Crystal record: B5N2P2As (R3m)

This crystal was built from Ga5N2P2As (R3m; itself made from GaP by substitution) by replacing Ga by B.

We optimised the atoms and lattice with plane-wave r2SCAN in our DFT code, keeping the symmetry. For comparison we relaxed it with the hybrid HSE06 (our DFT code) and PBEsol (our DFT code).

Computing times, on virtual CPUs of a shared AMD EPYC server
Method | k-points | One run
r2SCAN (our DFT code) | 10×10×10 | 88 s on 1 CPU
PBEsol (our DFT code) | 10×10×10 | 53 s on 1 CPU
TM (VASP) | 10×10×10 | not given
r2SCAN+SOC (our DFT code) | 10×10×10 | 2.1 min on 1 CPU
HSE06 (our DFT code) | 10×10×10 | 44 s on 8 CPUs
HSEsol (our DFT code) | 10×10×10 | 53 s on 8 CPUs
One run is the wall time to compute the 10-atom cell from scratch, at fixed geometry with those k-points, plus any analysis of its bands, orbitals and charges, which differs between methods.

The formation energy's elemental references include orthorhombic P.

data_B5N2P2As
_symmetry_space_group_name_H-M 'R3m'
_symmetry_Int_Tables_number 160
_cell_length_a 3.026
_cell_length_b 3.026
_cell_length_c 37.116
_cell_angle_alpha 90
_cell_angle_beta 90
_cell_angle_gamma 120
loop_
_atom_site_label
_atom_site_fract_x
_atom_site_fract_y
_atom_site_fract_z
N1 0 0 0.0455
N2 0 0 0.2503
P1 0 0 0.8545
P2 0 0 0.6496
B1 0 0 0.0028
B2 0 0 0.3922
B3 0 0 0.8026
B4 0 0 0.2077
B5 0 0 0.5971
As1 0 0 0.4476

Property | Method and value
Band gap (eV) | r2SCAN gives 0.48, HSE06 gives 0.92, PBEsol gives 0.03
Formation energy (eV/atom) | r2SCAN gives −0.138, HSE06 gives −0.117, PBEsol gives −0.147
Volume per atom (Å³) | r2SCAN gives 9.81, HSE06 gives 9.69, PBEsol gives 9.69
Harmonic-mean electron mass (m_e) | r2SCAN gives 0.435, HSE06 gives 0.405
Harmonic-mean hole mass (m_e) | r2SCAN gives 0.31, HSE06 gives 0.32

In r2SCAN the valence edge is mainly B p and As p.

At 0 K, r2SCAN finds no imaginary vibration at the zone centre.